Relaxed structures: KLaTi2O6

In KLaTi2O6, one Ti atom in 8 was replaced by Sb or Hf. All runs used one cell of 40 atoms, in which the atoms and the lattice relaxed.

Sb substituting for Ti in KLaTi2O6 (P4/mmm), 1 in 8, spin-polarized, relaxed in r2SCAN (VASP):
{"group": "I4mm", "cell": {"a": 7.855, "c": 15.706}, "sites": [["K", "8c", 0.2473, 0.2473, 0.7504], ["La", "8c", 0.2465, 0.2465, 0.0053], ["O", "2a", 0, 0, 0.0022], ["O", "2a", 0, 0, 0.2506], ["O", "2a", 0, 0, 0.4994], ["O", "2a", 0, 0, 0.7512], ["O", "4b", 0, 0.5, 0.0006], ["O", "4b", 0, 0.5, 0.2518], ["O", "8d", 0, 0.2494, 0.3856], ["O", "8d", 0, 0.2495, 0.6152], ["O", "8d", 0, 0.2499, 0.1156], ["O", "8d", 0, 0.2503, 0.8871], ["Sb", "2a", 0, 0, 0.374], ["Ti", "2a", 0, 0, 0.1283], ["Ti", "2a", 0, 0, 0.6314], ["Ti", "2a", 0, 0, 0.8737], ["Ti", "4b", 0, 0.5, 0.1297], ["Ti", "4b", 0, 0.5, 0.3733]]}

Sb substituting for Ti in KLaTi2O6 (P4/mmm), 1 in 8, spin-polarized, relaxed in PBEsol (VASP):
{"group": "I4mm", "cell": {"a": 7.821, "c": 15.643}, "sites": [["K", "8c", 0.2469, 0.2469, 0.7502], ["La", "8c", 0.2465, 0.2465, 0.0052], ["O", "2a", 0, 0, 0.0021], ["O", "2a", 0, 0, 0.2496], ["O", "2a", 0, 0, 0.5001], ["O", "2a", 0, 0, 0.7511], ["O", "4b", 0, 0.5, 0.0008], ["O", "4b", 0, 0.5, 0.2517], ["O", "8d", 0, 0.2496, 0.6149], ["O", "8d", 0, 0.2498, 0.115], ["O", "8d", 0, 0.2502, 0.8877], ["O", "8d", 0, 0.2507, 0.3865], ["Sb", "2a", 0, 0, 0.374], ["Ti", "2a", 0, 0, 0.1273], ["Ti", "2a", 0, 0, 0.6312], ["Ti", "2a", 0, 0, 0.8742], ["Ti", "4b", 0, 0.5, 0.129], ["Ti", "4b", 0, 0.5, 0.3735]]}

Hf substituting for Ti in KLaTi2O6 (P4/mmm), 1 in 8, relaxed in r2SCAN (VASP):
{"group": "I4mm", "cell": {"a": 7.856, "c": 15.8}, "sites": [["Hf", "2a", 0, 0, 0.3721], ["K", "8c", 0.2473, 0.2473, 0.7492], ["La", "8c", 0.247, 0.247, 0.0021], ["O", "2a", 0, 0, 0.001], ["O", "2a", 0, 0, 0.2456], ["O", "2a", 0, 0, 0.505], ["O", "2a", 0, 0, 0.7526], ["O", "4b", 0, 0.5, 0.0039], ["O", "4b", 0, 0.5, 0.2522], ["O", "8d", 0, 0.2497, 0.8876], ["O", "8d", 0, 0.2498, 0.1153], ["O", "8d", 0, 0.25, 0.6181], ["O", "8d", 0, 0.257, 0.3892], ["Ti", "2a", 0, 0, 0.1277], ["Ti", "2a", 0, 0, 0.6291], ["Ti", "2a", 0, 0, 0.8719], ["Ti", "4b", 0, 0.5, 0.1269], ["Ti", "4b", 0, 0.5, 0.3704]]}

Hf substituting for Ti in KLaTi2O6 (P4/mmm), 1 in 8, relaxed in PBEsol (VASP):
{"group": "I4mm", "cell": {"a": 7.816, "c": 15.744}, "sites": [["Hf", "2a", 0, 0, 0.3723], ["K", "8c", 0.2471, 0.2471, 0.7488], ["La", "8c", 0.2465, 0.2465, 0.002], ["O", "2a", 0, 0, 0.0009], ["O", "2a", 0, 0, 0.2455], ["O", "2a", 0, 0, 0.5051], ["O", "2a", 0, 0, 0.7528], ["O", "4b", 0, 0.5, 0.0038], ["O", "4b", 0, 0.5, 0.2523], ["O", "8d", 0, 0.2497, 0.8884], ["O", "8d", 0, 0.2497, 0.1146], ["O", "8d", 0, 0.2501, 0.6178], ["O", "8d", 0, 0.2573, 0.3904], ["Ti", "2a", 0, 0, 0.1271], ["Ti", "2a", 0, 0, 0.6284], ["Ti", "2a", 0, 0, 0.8719], ["Ti", "4b", 0, 0.5, 0.1261], ["Ti", "4b", 0, 0.5, 0.3705]]}
